Relaxed structures: Li3MgAl4

One point defect at a time was put into Li3MgAl4: Al-on-Li antisite (next to 8 Al, 2 Li and 2 Mg); Mg vacancy; Mg-on-Al antisite (next to 4 Al and 8 Li). The perfect cell has 32 atoms. Its lattice was held, and the atoms relaxed.

Li3MgAl4 (P-4m2), relaxed in r2SCAN (VASP):
{"group": "P-4m2", "cell": {"a": 4.504, "c": 6.582}, "sites": [["Al", "1a", 0, 0, 0], ["Al", "1c", 0.5, 0.5, 0.5], ["Al", "2g", 0, 0.5, 0.2555], ["Li", "1d", 0, 0, 0.5], ["Li", "2g", 0, 0.5, 0.7397], ["Mg", "1b", 0.5, 0.5, 0]]}

Li3MgAl4 (P-4m2), relaxed in PBEsol (VASP) (doubtful: it relaxed to a cell whose proportions differ from the given one's by over 8%):
{"group": "P-4m2", "cell": {"a": 4.384, "c": 6.959}, "sites": [["Al", "1a", 0, 0, 0], ["Al", "1c", 0.5, 0.5, 0.5], ["Al", "2g", 0, 0.5, 0.2575], ["Li", "1d", 0, 0, 0.5], ["Li", "2g", 0, 0.5, 0.7378], ["Mg", "1b", 0.5, 0.5, 0]]}

A neutral Al-on-Li antisite (next to 8 Al, 2 Li and 2 Mg) in Li3MgAl4 (P-4m2), 32-atom cell, relaxed in r2SCAN (VASP):
32
Lattice="0 9.0075 0 -9.0075 0 0 4.5037 4.5037 6.5817" pbc="T T T"
Mg -6.847 2.252 0.01
Mg -2.161 2.252 0.01
Al -4.504 2.252 1.587
Al 0 6.756 1.561
Li -6.721 4.512 1.71
Li -2.286 4.512 1.71
Li -6.721 8.999 1.71
Li -2.286 8.999 1.71
Al 0 2.252 1.803
Al -4.504 6.756 1.801
Al -6.688 2.252 3.29
Al -2.319 2.252 3.29
Li -4.504 4.41 3.331
Li 0 4.639 3.265
Al -2.202 6.756 3.307
Al 2.202 6.756 3.307
Li 0 8.872 3.265
Li -4.504 9.101 3.331
Al 0 11.259 4.683
Li -4.504 6.756 4.768
Al -2.238 4.5 4.896
Al 2.238 4.5 4.896
Al -2.238 9.012 4.896
Al 2.238 9.012 4.896
Li 0 6.756 5.03
Li -4.504 11.259 5.005
Al 0 9.106 6.548
Al 0 13.413 6.548
Al 4.504 4.577 6.581
Al 4.504 8.935 6.581
Mg -2.155 11.259 6.572
Mg 2.155 11.259 6.572

A neutral Al-on-Li antisite (next to 8 Al, 2 Li and 2 Mg) in Li3MgAl4 (P-4m2), 32-atom cell, relaxed in PBEsol (VASP) (doubtful: it relaxed to a cell whose proportions differ from the given one's by over 8%):
32
Lattice="0 8.7686 0 -8.7686 0 0 4.3843 4.3843 6.9585" pbc="T T T"
Al -4.384 4.428 0.02
Mg -6.562 6.576 0.046
Mg -2.207 6.576 0.046
Al -4.384 8.725 0.02
Al 0 2.192 1.714
Al -4.384 2.192 1.785
Li -6.547 4.375 1.827
Li -2.221 4.375 1.827
Al 0 6.576 1.782
Li -6.547 8.778 1.827
Li -2.221 8.778 1.827
Al -4.384 6.576 1.877
Li 0 4.369 3.405
Li 0 8.784 3.405
Al -2.158 2.192 3.46
Al 2.158 2.192 3.46
Li -4.384 4.361 3.532
Al -2.18 6.576 3.509
Al 2.18 6.576 3.509
Li -4.384 8.792 3.532
Li -4.384 6.576 5.146
Li 0 6.576 5.145
Li -4.384 10.961 5.148
Al 0 10.961 5.135
Al -2.145 4.351 5.159
Al 2.145 4.351 5.159
Al -2.145 8.802 5.159
Al 2.145 8.802 5.159
Al -4.384 4.383 6.933
Mg -2.172 6.576 6.926
Mg 2.172 6.576 6.926
Al -4.384 8.77 6.933

A neutral Mg vacancy in Li3MgAl4 (P-4m2), 32-atom cell, relaxed in r2SCAN (VASP):
{"group": "I-4m2", "cell": {"a": 9.007, "c": 13.163}, "sites": [["Al", "2a", 0, 0, 0], ["Al", "2b", 0, 0, 0.5], ["Al", "4f", 0, 0.5, 0.0024], ["Al", "8h", 0.2428, 0.2572, 0.25], ["Al", "8i", 0, 0.2512, 0.1215], ["Al", "8i", 0, 0.2523, 0.6254], ["Li", "8g", 0.2434, 0.2434, 0], ["Li", "8i", 0, 0.2467, 0.3834], ["Li", "8i", 0, 0.292, 0.8531], ["Mg", "2c", 0, 0.5, 0.25], ["Mg", "4e", 0, 0, 0.245]]}

A neutral Mg vacancy in Li3MgAl4 (P-4m2), 32-atom cell, relaxed in PBEsol (VASP) (doubtful: it relaxed to a cell whose proportions differ from the given one's by over 8%):
{"group": "I-4m2", "cell": {"a": 8.769, "c": 13.917}, "sites": [["Al", "2c", 0, 0.5, 0.25], ["Al", "2d", 0, 0.5, 0.75], ["Al", "4e", 0, 0, 0.2489], ["Al", "8g", 0.2434, 0.2434, 0.5], ["Al", "8i", 0, 0.2456, 0.8767], ["Al", "8i", 0, 0.2494, 0.3702], ["Li", "8h", 0.2471, 0.2529, 0.25], ["Li", "8i", 0, 0.2247, 0.1125], ["Li", "8i", 0, 0.2517, 0.6334], ["Mg", "2b", 0, 0, 0.5], ["Mg", "4f", 0, 0.5, 0.0022]]}

A neutral Mg-on-Al antisite (next to 4 Al and 8 Li) in Li3MgAl4 (P-4m2), 32-atom cell, relaxed in r2SCAN (VASP):
{"group": "I-4m2", "cell": {"a": 9.007, "c": 13.163}, "sites": [["Al", "2d", 0, 0.5, 0.75], ["Al", "4e", 0, 0, 0.2499], ["Al", "8g", 0.25, 0.25, 0], ["Al", "8i", 0, 0.2461, 0.3734], ["Al", "8i", 0, 0.2508, 0.8723], ["Li", "8h", 0.2498, 0.2502, 0.75], ["Li", "8i", 0, 0.2469, 0.1297], ["Li", "8i", 0, 0.2506, 0.6297], ["Mg", "2a", 0, 0, 0], ["Mg", "2b", 0, 0, 0.5], ["Mg", "2c", 0, 0.5, 0.25], ["Mg", "4f", 0, 0.5, 0.002]]}

A neutral Mg-on-Al antisite (next to 4 Al and 8 Li) in Li3MgAl4 (P-4m2), 32-atom cell, relaxed in PBEsol (VASP) (doubtful: it relaxed to a cell whose proportions differ from the given one's by over 8%):
{"group": "I-4m2", "cell": {"a": 8.769, "c": 13.917}, "sites": [["Al", "2d", 0, 0.5, 0.75], ["Al", "4e", 0, 0, 0.2492], ["Al", "8g", 0.2496, 0.2496, 0.5], ["Al", "8i", 0, 0.2444, 0.3722], ["Al", "8i", 0, 0.2514, 0.8725], ["Li", "8h", 0.2477, 0.2523, 0.75], ["Li", "8i", 0, 0.2458, 0.1301], ["Li", "8i", 0, 0.2515, 0.6293], ["Mg", "2a", 0, 0, 0], ["Mg", "2b", 0, 0, 0.5], ["Mg", "2c", 0, 0.5, 0.25], ["Mg", "4f", 0, 0.5, 0.0043]]}
